Relaxed structures: BiSbTe3

Sheets with different numbers of (0001) layers were taken from layered BiSbTe3, stacked as in the bulk. Each sheet stands free in vacuum, and its atoms and in-plane lattice relaxed.

A sheet of BiSbTe3 (R3m), 1 layer, relaxed in r2SCAN+D3(BJ) (VASP):
5
Lattice="4.3163 0 0 -2.1581 3.738 0 0 0 20.4415" pbc="T T F"
Te 2.158 1.246 6.483
Sb 0 2.492 8.155
Te 0 0 10.117
Bi 2.158 1.246 12.201
Te 0 2.492 13.954

A sheet of BiSbTe3 (R3m), 1 layer, relaxed in LDA (CP2K):
5
Lattice="4.275 0 0 -2.1375 3.7023 0 0 0 20.4415" pbc="T T F"
Te 2.138 1.234 6.509
Sb 0 2.468 8.184
Te 0 0 10.123
Bi 2.138 1.234 12.172
Te 0 2.468 13.921

A sheet of BiSbTe3 (R3m), 2 layers, relaxed in r2SCAN+D3(BJ) (VASP):
10
Lattice="4.3251 0 0 -2.1625 3.7456 0 0 0 30.4463" pbc="T T F"
Te 2.163 1.249 6.283
Sb 0 2.497 7.947
Te 0 0 9.908
Bi 2.163 1.249 11.98
Te 0 2.497 13.737
Te 0 0 16.704
Sb 2.163 1.249 18.379
Te 0 2.497 20.331
Bi 0 0 22.413
Te 2.163 1.249 24.159

A sheet of BiSbTe3 (R3m), 2 layers, relaxed in LDA (CP2K):
10
Lattice="4.2985 0 0 -2.1493 3.7226 0 0 0 30.4463" pbc="T T F"
Te 2.149 1.241 6.522
Sb 0 2.482 8.181
Te 0 0 10.117
Bi 2.149 1.241 12.153
Te 0 2.482 13.916
Te 0 0 16.518
Sb 2.149 1.241 18.207
Te 0 2.482 20.133
Bi 0 0 22.181
Te 2.149 1.241 23.913
